Relaxed structures: In2NAs

One point defect at a time was put into In2NAs: As vacancy; In vacancy (3-fold site). The perfect cell has 52 atoms. Its lattice was held, and the atoms relaxed.

A neutral As vacancy in In2NAs (R3m), 52-atom cell, relaxed in PBEsol:
{"group": "R3", "cell": {"a": 13.912, "c": 19.768}, "sites": [["As", "9b", 0.043, 0.4521, 0.7897], ["As", "9b", 0.0617, 0.8771, 0.4569], ["As", "9b", 0.1219, 0.7444, 0.7883], ["As", "9b", 0.1818, 0.0596, 0.7877], ["In", "3a", 0, 0, 0.5163], ["In", "3a", 0, 0, 0.9684], ["In", "9b", 0.0221, 0.435, 0.6546], ["In", "9b", 0.0222, 0.4201, 0.183], ["In", "9b", 0.0504, 0.8696, 0.3237], ["In", "9b", 0.062, 0.8713, 0.8458], ["In", "9b", 0.0974, 0.7357, 0.1821], ["In", "9b", 0.1063, 0.7463, 0.6532], ["In", "9b", 0.1403, 0.0379, 0.1855], ["In", "9b", 0.1804, 0.0533, 0.6537], ["N", "3a", 0, 0, 0.6256], ["N", "9b", 0.026, 0.4324, 0.2922], ["N", "9b", 0.0524, 0.8721, 0.9564], ["N", "9b", 0.0998, 0.7402, 0.2922], ["N", "9b", 0.177, 0.0501, 0.2945]]}

A neutral In vacancy (3-fold site) in In2NAs (R3m), 52-atom cell, relaxed in PBEsol:
{"group": "R3", "cell": {"a": 13.912, "c": 19.768}, "sites": [["As", "3a", 0, 0, 0.7924], ["As", "9b", 0.0278, 0.4347, 0.4802], ["As", "9b", 0.0512, 0.8708, 0.1471], ["As", "9b", 0.1068, 0.7469, 0.479], ["As", "9b", 0.1772, 0.0542, 0.4824], ["In", "3a", 0, 0, 0.2098], ["In", "9b", 0.0162, 0.4317, 0.3461], ["In", "9b", 0.0242, 0.4348, 0.8774], ["In", "9b", 0.0485, 0.8704, 0.0126], ["In", "9b", 0.0561, 0.873, 0.5475], ["In", "9b", 0.0939, 0.7386, 0.3467], ["In", "9b", 0.1008, 0.745, 0.8754], ["In", "9b", 0.1641, 0.0469, 0.8734], ["In", "9b", 0.1793, 0.0481, 0.3472], ["N", "3a", 0, 0, 0.3189], ["N", "9b", 0.0256, 0.4376, 0.986], ["N", "9b", 0.0663, 0.8419, 0.6484], ["N", "9b", 0.11, 0.7502, 0.9845], ["N", "9b", 0.1714, 0.045, 0.9828]]}
